Relaxed structures: Si3N4

The amount of In in Si3N4 was varied, by putting it in place of one Si atom in cells of 28 and 14 atoms. In each cell the atoms and the lattice relaxed.

In substituting for Si in Si3N4 (P63/m), 8.33% In, spin-polarized, relaxed in r2SCAN (VASP):
28
Lattice="0 0 5.9074 7.6799 -0.0294 0 -3.8656 6.7475 0" pbc="T T T"
N -1.517 6.652 0.548
Si 5.228 1.167 0.733
Si 2.209 1.568 0.691
N -1.023 2.224 0.742
N 3.824 2.207 0.697
Si 3.996 3.937 0.715
N 2.456 4.759 0.7
N 5.256 0.186 2.215
N 1.416 1.903 2.215
Si -0.152 2.639 2.215
N 0.234 4.299 2.215
N 4.675 4.303 2.215
Si 1.697 5.181 2.215
In -1.364 5.56 2.215
Si 5.228 1.167 3.698
Si 2.209 1.568 3.74
N -1.023 2.224 3.689
N 3.824 2.207 3.734
Si 3.996 3.937 3.715
N 2.456 4.759 3.731
N -1.517 6.652 3.882
N 5.283 0.211 5.169
N 1.379 2.173 5.169
Si -0.24 2.789 5.169
N 4.851 4.425 5.169
N -0.064 4.547 5.169
Si 1.574 5.219 5.169
Si -1.496 5.593 5.169

In substituting for Si in Si3N4 (P63/m), 8.33% In, spin-polarized, relaxed in PBEsol (VASP):
28
Lattice="0 0 5.9173 7.6932 -0.0251 0 -3.8684 6.7647 0" pbc="T T T"
N -1.52 6.678 0.552
Si 5.235 1.162 0.734
Si 2.208 1.585 0.692
N -1.032 2.228 0.742
N 3.833 2.212 0.695
Si 4.019 3.946 0.716
N 2.471 4.765 0.702
N 5.268 0.181 2.219
N 1.415 1.925 2.219
Si -0.164 2.661 2.219
N 0.226 4.321 2.219
N 4.707 4.311 2.219
Si 1.699 5.184 2.219
In -1.36 5.589 2.219
Si 5.235 1.162 3.704
Si 2.208 1.585 3.746
N -1.032 2.228 3.696
N 3.833 2.212 3.743
Si 4.019 3.946 3.722
N 2.471 4.765 3.736
N -1.52 6.678 3.886
N 5.294 0.202 5.178
N 1.379 2.196 5.178
Si -0.253 2.804 5.178
N 4.877 4.435 5.178
N -0.062 4.562 5.178
Si 1.582 5.219 5.178
Si -1.488 5.613 5.178

In substituting for Si in Si3N4 (P63/m), 16.7% In, relaxed in r2SCAN (VASP):
14
Lattice="0 0 2.9585 7.6968 -0.057 0 -3.899 6.9874 0" pbc="T T T"
N 1.911 0.08 0.74
Si 5.292 1.153 0.74
Si 2.19 1.715 0.74
N 3.853 2.165 0.74
N -0.998 2.304 0.74
Si 4.003 3.925 0.74
N 2.514 4.88 0.74
N 5.334 0.148 2.219
N 1.451 2.291 2.219
Si -0.189 2.863 2.219
N 4.749 4.279 2.219
N 0.146 4.568 2.219
Si 1.698 5.35 2.219
In -1.471 5.805 2.219

In substituting for Si in Si3N4 (P63/m), 16.7% In, relaxed in PBEsol (VASP):
14
Lattice="0 0 2.963 7.697 -0.0507 0 -3.8933 6.9961 0" pbc="T T T"
N 1.889 0.085 0.741
Si 5.292 1.148 0.741
Si 2.184 1.727 0.741
N 3.857 2.166 0.741
N -1.006 2.307 0.741
Si 4.026 3.926 0.741
N 2.53 4.88 0.741
N 5.338 0.142 2.222
N 1.446 2.312 2.222
Si -0.205 2.878 2.222
N 4.784 4.28 2.222
N 0.141 4.586 2.222
Si 1.708 5.35 2.222
In -1.465 5.833 2.222
